Relaxed structures: CsRbPb2Br6

In CsRbPb2Br6, every Br atom was replaced by Cl or I. Each began in the structure of CsRbPb2Br6, and the atoms and the lattice relaxed within its symmetry.

CsRbPb2Br6 (Pmn21), relaxed in PBEsol (our DFT code):
{"group": "Pmn2_1", "cell": {"a": 4.534, "b": 9.558, "c": 16.462}, "sites": [["Br", "2a", 0, 0.0875, 0.4944], ["Br", "2a", 0, 0.2234, 0.8866], ["Br", "2a", 0, 0.4348, 0.2866], ["Br", "2a", 0, 0.5965, 0.0012], ["Br", "2a", 0, 0.7184, 0.6132], ["Br", "2a", 0, 0.9551, 0.2177], ["Cs", "2a", 0, 0.3349, 0.6739], ["Pb", "2a", 0, 0.0869, 0.0612], ["Pb", "2a", 0, 0.58, 0.4383], ["Rb", "2a", 0, 0.8364, 0.8269]]}

CsRbPb2Br6 (Pmn21), relaxed in LDA (VASP):
{"group": "Pmn2_1", "cell": {"a": 4.465, "b": 9.284, "c": 16.044}, "sites": [["Br", "2a", 0, 0.0918, 0.4926], ["Br", "2a", 0, 0.2175, 0.884], ["Br", "2a", 0, 0.4307, 0.284], ["Br", "2a", 0, 0.5985, 0.0013], ["Br", "2a", 0, 0.7169, 0.6163], ["Br", "2a", 0, 0.9512, 0.2214], ["Cs", "2a", 0, 0.3365, 0.6732], ["Pb", "2a", 0, 0.0856, 0.0619], ["Pb", "2a", 0, 0.5824, 0.4376], ["Rb", "2a", 0, 0.8381, 0.8277]]}

CsRbPb2Br6 (Pmn21), relaxed in rMS-RPBEl (VASP) (doubtful: it relaxed to a cell whose proportions differ from the given one's by over 8%):
{"group": "Pmn2_1", "cell": {"a": 4.682, "b": 10.684, "c": 17.247}, "sites": [["Br", "2a", 0, 0.072, 0.4916], ["Br", "2a", 0, 0.2497, 0.8953], ["Br", "2a", 0, 0.4531, 0.2941], ["Br", "2a", 0, 0.5882, 0.0054], ["Br", "2a", 0, 0.7353, 0.6051], ["Br", "2a", 0, 0.976, 0.2096], ["Cs", "2a", 0, 0.3123, 0.6769], ["Pb", "2a", 0, 0.0885, 0.0563], ["Pb", "2a", 0, 0.5744, 0.4439], ["Rb", "2a", 0, 0.8129, 0.8218]]}

CsRbPb2Cl6 (Pmn21), relaxed in LDA (VASP):
{"group": "Pmn2_1", "cell": {"a": 4.33, "b": 8.76, "c": 15.358}, "sites": [["Cl", "2a", 0, 0.0915, 0.4921], ["Cl", "2a", 0, 0.2211, 0.8849], ["Cl", "2a", 0, 0.4255, 0.2855], ["Cl", "2a", 0, 0.5979, 0.001], ["Cl", "2a", 0, 0.7224, 0.6157], ["Cl", "2a", 0, 0.9469, 0.2206], ["Cs", "2a", 0, 0.3418, 0.6737], ["Pb", "2a", 0, 0.0813, 0.0623], ["Pb", "2a", 0, 0.5792, 0.4371], ["Rb", "2a", 0, 0.844, 0.827]]}

CsRbPb2Cl6 (Pmn21), relaxed in r2SCAN (our DFT code):
{"group": "Pmn2_1", "cell": {"a": 4.452, "b": 9.139, "c": 16.005}, "sites": [["Cl", "2a", 0, 0.084, 0.494], ["Cl", "2a", 0, 0.2278, 0.8861], ["Cl", "2a", 0, 0.4286, 0.2912], ["Cl", "2a", 0, 0.5927, 0.0003], ["Cl", "2a", 0, 0.7246, 0.6139], ["Cl", "2a", 0, 0.9523, 0.2142], ["Cs", "2a", 0, 0.3423, 0.6737], ["Pb", "2a", 0, 0.0846, 0.062], ["Pb", "2a", 0, 0.5778, 0.4372], ["Rb", "2a", 0, 0.8456, 0.8274]]}

CsRbPb2Cl6 (Pmn21), relaxed in rMS-RPBEl (VASP) (doubtful: it relaxed to a cell whose proportions differ from the given one's by over 8%):
{"group": "Pmn2_1", "cell": {"a": 4.515, "b": 10.251, "c": 16.421}, "sites": [["Cl", "2a", 0, 0.0724, 0.4891], ["Cl", "2a", 0, 0.2576, 0.8968], ["Cl", "2a", 0, 0.4513, 0.2966], ["Cl", "2a", 0, 0.5889, 0.0077], ["Cl", "2a", 0, 0.7431, 0.6041], ["Cl", "2a", 0, 0.9751, 0.2074], ["Cs", "2a", 0, 0.3112, 0.6787], ["Pb", "2a", 0, 0.0846, 0.0541], ["Pb", "2a", 0, 0.5699, 0.4461], ["Rb", "2a", 0, 0.813, 0.8194]]}

CsRbPb2I6 (Pmn21), relaxed in LDA (VASP):
{"group": "Pmn2_1", "cell": {"a": 4.679, "b": 10.074, "c": 17.099}, "sites": [["Cs", "2a", 0, 0.3318, 0.6731], ["I", "2a", 0, 0.0921, 0.4928], ["I", "2a", 0, 0.2168, 0.8839], ["I", "2a", 0, 0.437, 0.2836], ["I", "2a", 0, 0.5978, 0.0022], ["I", "2a", 0, 0.715, 0.6161], ["I", "2a", 0, 0.9557, 0.2211], ["Pb", "2a", 0, 0.0891, 0.0602], ["Pb", "2a", 0, 0.5859, 0.4394], ["Rb", "2a", 0, 0.8319, 0.8277]]}

CsRbPb2I6 (Pmn21), relaxed in rMS-RPBEl (VASP):
{"group": "Pmn2_1", "cell": {"a": 4.939, "b": 11.427, "c": 18.452}, "sites": [["Cs", "2a", 0, 0.3064, 0.6755], ["I", "2a", 0, 0.0712, 0.4943], ["I", "2a", 0, 0.2439, 0.8958], ["I", "2a", 0, 0.459, 0.2913], ["I", "2a", 0, 0.5869, 0.0034], ["I", "2a", 0, 0.7298, 0.6044], ["I", "2a", 0, 0.9808, 0.212], ["Pb", "2a", 0, 0.0928, 0.0573], ["Pb", "2a", 0, 0.5789, 0.4429], ["Rb", "2a", 0, 0.8068, 0.8233]]}

CsRbPb2Cl6 (Pmn21), held on the lattice of CsRbPb2Br6, relaxed in PBEsol (our DFT code):
{"group": "Pmn2_1", "cell": {"a": 4.534, "b": 9.558, "c": 16.462}, "sites": [["Cl", "2a", 0, 0.0779, 0.4965], ["Cl", "2a", 0, 0.253, 0.8978], ["Cl", "2a", 0, 0.4437, 0.2952], ["Cl", "2a", 0, 0.5946, 0.0076], ["Cl", "2a", 0, 0.7325, 0.6035], ["Cl", "2a", 0, 0.9697, 0.2082], ["Cs", "2a", 0, 0.3204, 0.68], ["Pb", "2a", 0, 0.0836, 0.0544], ["Pb", "2a", 0, 0.566, 0.4465], ["Rb", "2a", 0, 0.8173, 0.8104]]}

CsRbPb2Cl6 (Pmn21), held on the lattice of CsRbPb2Br6, relaxed in LDA (VASP):
{"group": "Pmn2_1", "cell": {"a": 4.465, "b": 9.286, "c": 16.044}, "sites": [["Cl", "2a", 0, 0.0804, 0.4932], ["Cl", "2a", 0, 0.2473, 0.8945], ["Cl", "2a", 0, 0.4353, 0.2921], ["Cl", "2a", 0, 0.6001, 0.0045], ["Cl", "2a", 0, 0.7293, 0.6067], ["Cl", "2a", 0, 0.9605, 0.2115], ["Cs", "2a", 0, 0.3321, 0.6786], ["Pb", "2a", 0, 0.0833, 0.0565], ["Pb", "2a", 0, 0.5666, 0.4439], ["Rb", "2a", 0, 0.8306, 0.8185]]}

CsRbPb2Cl6 (Pmn21), held on the lattice of CsRbPb2Br6, relaxed in r2SCAN (our DFT code):
{"group": "Pmn2_1", "cell": {"a": 4.597, "b": 9.701, "c": 16.704}, "sites": [["Cl", "2a", 0, 0.0723, 0.4983], ["Cl", "2a", 0, 0.2522, 0.8959], ["Cl", "2a", 0, 0.4414, 0.2965], ["Cl", "2a", 0, 0.5938, 0.0028], ["Cl", "2a", 0, 0.729, 0.6052], ["Cl", "2a", 0, 0.971, 0.2073], ["Cs", "2a", 0, 0.3254, 0.6772], ["Pb", "2a", 0, 0.0881, 0.0571], ["Pb", "2a", 0, 0.5679, 0.4436], ["Rb", "2a", 0, 0.8221, 0.8161]]}

CsRbPb2Cl6 (Pmn21), held on the lattice of CsRbPb2Br6, relaxed in rMS-RPBEl (VASP) (doubtful: it relaxed to a cell whose proportions differ from the given one's by over 8%):
{"group": "Pmn2_1", "cell": {"a": 4.682, "b": 10.685, "c": 17.244}, "sites": [["Cl", "2a", 0, 0.0015, 0.2035], ["Cl", "2a", 0, 0.0557, 0.5059], ["Cl", "2a", 0, 0.2692, 0.904], ["Cl", "2a", 0, 0.4595, 0.3028], ["Cl", "2a", 0, 0.5855, 0.0056], ["Cl", "2a", 0, 0.7353, 0.598], ["Cs", "2a", 0, 0.2741, 0.6781], ["Pb", "2a", 0, 0.0978, 0.0529], ["Pb", "2a", 0, 0.5652, 0.4492], ["Rb", "2a", 0, 0.7798, 0.8]]}
